FeRhSi (Pnma)

The starting structure is that of Rh2Ge (Pnma), with the Rh on one of its sites replaced by Fe, and Ge replaced by Si.

Method
VASP relaxed the atoms and the lattice in PBE, with PBE PAW potentials (Si, Fe_pv, Rh_pv), a 520 eV cutoff, Gaussian smearing of 0.1 eV and 5×7×4 k-points along the computed cell's own vectors. The spins are collinear and spin–orbit coupling is left out, so no moment has an orbital part. An atom's moment is the part within a sphere round it, so the atoms' moments needn't add up to the cell's. In a test, such moments on V to Ni lay typically 0.2 to 0.4 μB from measured ordered moments. In a test, a search of spin orders like the one below ended with antiparallel spins for three in four known antiferromagnets, and with parallel ones for seven in eight ferromagnets.

Computing times, on virtual CPUs of a shared server
Method | k-points | Work | Runs | Total CPU time
PBE (VASP) | 5×7×4 | 1 cell of 12 atoms, relaxed | 8 | 6.1 h
A total includes any relaxation, mostly from another method's geometry, and further runs for band edges, spin states, other properties or references, whose cells and meshes can differ.

The PBE formation energy is against the pure elements, each relaxed by the same method, and has no fitted corrections. In a test on known compounds, such values lay typically 0.05 eV per atom from measured enthalpies, and over 0.18 in one case of ten. It doesn't show whether the crystal is stable against other compounds.

Structure
The crystal is orthorhombic (Pnma). Its 12-atom cell in JSON:
{"lattice_angstrom": [[5.003, 0.0, 0.0], [0.0, 3.8937, 0.0], [0.0, 0.0, 7.7363]], "species": ["Si", "Si", "Si", "Si", "Fe", "Fe", "Fe", "Fe", "Rh", "Rh", "Rh", "Rh"], "fractional": [[0.7961, 0.75, 0.1176], [0.2039, 0.25, 0.8824], [0.2961, 0.75, 0.3824], [0.7039, 0.25, 0.6176], [0.4579, 0.75, 0.7284], [0.5421, 0.25, 0.2716], [0.9579, 0.75, 0.7716], [0.0421, 0.25, 0.2284], [0.3072, 0.75, 0.0596], [0.6928, 0.25, 0.9404], [0.8072, 0.75, 0.4404], [0.1928, 0.25, 0.5596]]}

Spin moments in μB, in the same order of atoms:
PBE: −0.05 −0.05 −0.05 −0.05 2.30 2.30 2.30 2.30 0.17 0.17 0.17 0.17

Results
Net spin moment of the 12-atom cell: PBE gives 9.52 μB
Formation energy: PBE gives −0.486 eV/atom
Volume: PBE gives 12.56 Å³ per atom

In PBE the state given has parallel spins, and no gap or one of under 0.1 eV. Its spins started with sizes of 3 μB on Fe. The crystal was first relaxed from a start with parallel spins, and two other patterns of signs were then tried at that geometry. The first state is the one given. The nearest other had antiparallel spins that cancel, and lay 34 meV per atom of Fe above it. An order that wasn't tried may lie lower. The relaxation kept the symmetry of the atoms and their starting spins. Any distortions of under 0.02 Å were then averaged out.